Relaxed structures: Ru2RhCo

Biaxial strain was applied to Ru2RhCo in the (001) plane. Positive strain is tensile. Indices refer to the conventional cell of the ordered crystal (Pmm2). The atoms and the rest of the lattice relaxed, so that the only stress is the imposed one.

Ru2RhCo (Pmm2), +1% biaxial strain in the (001) plane, spin-polarized, relaxed in PBEsol (VASP):
{"group": "Pmm2", "cell": {"a": 2.692, "b": 4.205, "c": 4.539}, "sites": [["Co", "1a", 0, 0, 0.6652], ["Rh", "1d", 0.5, 0.5, 0.826], ["Ru", "1b", 0, 0.5, 0.3393], ["Ru", "1c", 0.5, 0, 0.1696]]}

Ru2RhCo (Pmm2), +2% biaxial strain in the (001) plane, spin-polarized, relaxed in PBEsol (VASP):
{"group": "Pmm2", "cell": {"a": 2.719, "b": 4.247, "c": 4.509}, "sites": [["Co", "1a", 0, 0, 0.6659], ["Rh", "1d", 0.5, 0.5, 0.8257], ["Ru", "1b", 0, 0.5, 0.3382], ["Ru", "1c", 0.5, 0, 0.1702]]}

Ru2RhCo (Pmm2), +3% biaxial strain in the (001) plane, spin-polarized, relaxed in PBEsol (VASP):
{"group": "Pmm2", "cell": {"a": 2.745, "b": 4.289, "c": 4.481}, "sites": [["Co", "1a", 0, 0, 0.6666], ["Rh", "1d", 0.5, 0.5, 0.8255], ["Ru", "1b", 0, 0.5, 0.3371], ["Ru", "1c", 0.5, 0, 0.1708]]}

Ru2RhCo (Pmm2), +3% biaxial strain in the (001) plane, other dimensions held, spin-polarized, relaxed in PBEsol (VASP):
{"group": "Pmm2", "cell": {"a": 2.745, "b": 4.289, "c": 4.569}, "sites": [["Co", "1a", 0, 0, 0.6651], ["Rh", "1d", 0.5, 0.5, 0.8259], ["Ru", "1b", 0, 0.5, 0.3384], ["Ru", "1c", 0.5, 0, 0.1705]]}
